Relaxed structures: Ca4LaSe5

One point defect at a time was put into Ca4LaSe5: Ca vacancy (site 2 of 2); Se vacancy (next to 2 Ca and 4 La); Se vacancy (next to 6 Ca). The perfect cell has 30 atoms. Its lattice was held, and the atoms relaxed.

Ca4LaSe5 (I4/mmm), relaxed in PBEsol:
{"group": "I4/mmm", "cell": {"a": 4.175, "c": 29.534}, "sites": [["Ca", "4e", 0, 0, 0.2009], ["Ca", "4e", 0, 0, 0.3986], ["La", "2a", 0, 0, 0], ["Se", "2b", 0, 0, 0.5], ["Se", "4e", 0, 0, 0.1018], ["Se", "4e", 0, 0, 0.2998]]}

Ca4LaSe5 (I4/mmm), relaxed in r2SCAN+SOC:
{"group": "I4/mmm", "cell": {"a": 4.225, "c": 29.909}, "sites": [["Ca", "4e", 0, 0, 0.2009], ["Ca", "4e", 0, 0, 0.3984], ["La", "2a", 0, 0, 0], ["Se", "2b", 0, 0, 0.5], ["Se", "4e", 0, 0, 0.102], ["Se", "4e", 0, 0, 0.2997]]}

A neutral Ca vacancy (site 2 of 2) in Ca4LaSe5 (I4/mmm), 30-atom cell, relaxed in r2SCAN:
29
Lattice="4.2246 4.2246 0 4.2246 -8.4492 0 2.1123 2.1123 -14.9547" pbc="T T T"
Se 4.231 -0.006 -14.921
Se 8.443 0.006 -14.921
Se 4.225 4.225 -14.769
Se 6.325 -2.1 -11.965
Se 2.112 2.112 -11.95
Se 6.349 2.1 -11.965
Ca 4.217 0.007 -11.867
Ca 8.457 -0.007 -11.867
Ca 4.225 4.225 -11.846
Se 4.214 -4.214 -8.979
Se 4.236 -0.011 -8.979
Se 4.225 4.225 -8.969
Ca 6.341 -2.117 -8.925
Ca 2.112 2.112 -8.918
Ca 6.332 2.117 -8.925
Se 2.112 2.112 -6.078
Ca 4.28 -4.28 -5.954
Se 6.328 -2.103 -6.018
Ca 4.169 0.055 -5.954
Se 6.346 2.103 -6.018
Ca 4.225 4.225 -5.915
Ca 6.399 -2.174 -3.125
Ca 2.05 -2.05 -3.125
Se 4.13 -4.13 -3
Se 4.32 -0.095 -3
Se 4.225 4.225 -2.973
La 4.255 -4.255 -0.112
La 4.194 0.031 -0.112
La 4.225 4.225 -0.137

A neutral Ca vacancy (site 2 of 2) in Ca4LaSe5 (I4/mmm), 30-atom cell, relaxed in PBEsol:
29
Lattice="4.1748 4.1748 0 4.1748 -8.3495 0 2.0874 2.0874 -14.7668" pbc="T T T"
Se 4.181 -0.007 -14.735
Se 8.343 0.007 -14.735
Se 4.175 4.175 -14.594
Se 6.251 -2.076 -11.818
Se 2.087 2.087 -11.802
Se 6.273 2.076 -11.818
Ca 4.167 0.007 -11.727
Ca 8.357 -0.007 -11.727
Ca 4.175 4.175 -11.703
Se 4.164 -4.164 -8.868
Se 4.185 -0.01 -8.868
Se 4.175 4.175 -8.853
Ca 6.266 -2.092 -8.818
Ca 2.087 2.087 -8.805
Ca 6.258 2.092 -8.818
Se 2.087 2.087 -5.986
Ca 4.226 -4.226 -5.883
Se 6.251 -2.077 -5.942
Ca 4.124 0.051 -5.883
Se 6.273 2.077 -5.942
Ca 4.175 4.175 -5.844
Ca 6.32 -2.146 -3.076
Ca 2.029 -2.029 -3.076
Se 4.088 -4.088 -2.962
Se 4.262 -0.087 -2.962
Se 4.175 4.175 -2.933
La 4.203 -4.203 -0.103
La 4.146 0.029 -0.103
La 4.175 4.175 -0.122

A neutral Se vacancy (next to 2 Ca and 4 La) in Ca4LaSe5 (I4/mmm), 30-atom cell, relaxed in r2SCAN:
{"group": "Fmmm", "cell": {"a": 5.975, "b": 17.924, "c": 29.909}, "sites": [["Ca", "8i", 0, 0, 0.2008], ["Ca", "8i", 0, 0, 0.3986], ["Ca", "16m", 0, 0.1668, 0.2991], ["Ca", "16m", 0, 0.1669, 0.1013], ["La", "4a", 0, 0, 0], ["La", "8h", 0, 0.1658, 0.5], ["Se", "8h", 0, 0.1666, 0], ["Se", "8i", 0, 0, 0.1015], ["Se", "8i", 0, 0, 0.2999], ["Se", "16m", 0, 0.1666, 0.3982], ["Se", "16m", 0, 0.1666, 0.2002]]}

A neutral Se vacancy (next to 2 Ca and 4 La) in Ca4LaSe5 (I4/mmm), 30-atom cell, relaxed in PBEsol:
{"group": "Fmmm", "cell": {"a": 5.904, "b": 17.712, "c": 29.534}, "sites": [["Ca", "8i", 0, 0, 0.2008], ["Ca", "8i", 0, 0, 0.3991], ["Ca", "16m", 0, 0.1668, 0.2991], ["Ca", "16m", 0, 0.167, 0.1011], ["La", "4a", 0, 0, 0], ["La", "8h", 0, 0.1657, 0.5], ["Se", "8h", 0, 0.1669, 0], ["Se", "8i", 0, 0, 0.1011], ["Se", "8i", 0, 0, 0.3002], ["Se", "16m", 0, 0.1664, 0.3985], ["Se", "16m", 0, 0.1666, 0.2001]]}

A neutral Se vacancy (next to 6 Ca) in Ca4LaSe5 (I4/mmm), 30-atom cell, relaxed in r2SCAN:
29
Lattice="4.2246 4.2246 0 4.2246 -8.4492 0 2.1123 2.1123 -14.9547" pbc="T T T"
Se 6.336 -2.112 -11.902
Ca 4.222 0.002 -11.915
Ca 8.451 -0.002 -11.915
Se 2.112 2.112 -11.889
Se 6.338 2.112 -11.902
Ca 4.225 4.225 -11.92
Se 4.23 -4.23 -8.954
Se 4.219 0.005 -8.954
Ca 6.337 -2.112 -8.943
Ca 2.112 2.112 -8.92
Ca 6.337 2.112 -8.943
Se 4.225 4.225 -8.947
Ca 4.232 -4.232 -6.007
Se 6.337 -2.113 -5.992
Ca 4.217 0.007 -6.007
Se 6.337 2.113 -5.992
Ca 4.225 4.225 -6.004
Se 4.227 -4.227 -3.059
Se 4.222 0.003 -3.059
Ca 2.112 2.112 -3.073
Se 4.225 4.225 -3.062
Ca 2.111 -2.111 -3.04
Ca 6.338 -2.114 -3.04
La 4.226 -4.226 -0.004
Se 2.112 -2.112 0
Se 6.337 -2.113 0
La 0 0 -0.002
La 4.224 0.001 -0.004
Se 2.112 2.112 -0.021

A neutral Se vacancy (next to 6 Ca) in Ca4LaSe5 (I4/mmm), 30-atom cell, relaxed in PBEsol:
29
Lattice="4.1748 4.1748 0 4.1748 -8.3495 0 2.0874 2.0874 -14.7668" pbc="T T T"
Se 6.262 -2.087 -11.757
Ca 4.173 0.002 -11.775
Ca 8.351 -0.002 -11.775
Se 6.263 2.087 -11.757
Ca 4.175 4.175 -11.783
Se 2.087 2.087 -11.743
Se 4.181 -4.181 -8.843
Ca 6.262 -2.087 -8.836
Se 4.169 0.006 -8.843
Ca 2.087 2.087 -8.824
Ca 6.262 2.087 -8.836
Se 4.175 4.175 -8.835
Ca 4.176 -4.176 -5.93
Se 6.263 -2.088 -5.914
Ca 4.174 0.001 -5.93
Se 6.261 2.088 -5.914
Ca 4.175 4.175 -5.926
Se 4.178 -4.178 -3.018
Ca 2.086 -2.086 -2.99
Ca 6.264 -2.089 -2.99
Se 4.172 0.003 -3.018
Ca 2.087 2.087 -3.008
Se 4.175 4.175 -3.02
La 4.175 -4.175 -0.003
Se 2.087 -2.087 0.001
Se 6.263 -2.088 0.001
La 0 0 0
La 4.174 0 -0.003
Se 2.087 2.087 -0.021

A neutral Se vacancy (next to 6 Ca) in Ca4LaSe5 (I4/mmm), 30-atom cell, relaxed in r2SCAN+SOC:
29
Lattice="4.2246 4.2246 0 4.2246 -8.4493 0 2.1123 2.1123 -14.9545" pbc="T T T"
Se 6.336 -2.112 -11.901
Ca 4.222 0.002 -11.915
Ca 8.451 -0.002 -11.915
Se 2.112 2.112 -11.889
Se 6.338 2.112 -11.901
Ca 4.225 4.225 -11.92
Se 4.23 -4.23 -8.954
Se 4.219 0.005 -8.954
Ca 6.337 -2.112 -8.943
Ca 2.112 2.112 -8.92
Ca 6.337 2.112 -8.943
Se 4.225 4.225 -8.947
Ca 4.232 -4.232 -6.007
Se 6.337 -2.112 -5.992
Ca 4.217 0.007 -6.007
Se 6.337 2.112 -5.992
Ca 4.225 4.225 -6.004
Se 4.227 -4.227 -3.059
Se 4.222 0.003 -3.059
Ca 2.112 2.112 -3.072
Se 4.225 4.225 -3.062
Ca 2.111 -2.111 -3.04
Ca 6.338 -2.114 -3.04
La 4.226 -4.226 -0.004
Se 2.112 -2.112 0
Se 6.337 -2.113 0
La 0 0 -0.001
La 4.224 0.001 -0.004
Se 2.112 2.112 -0.021
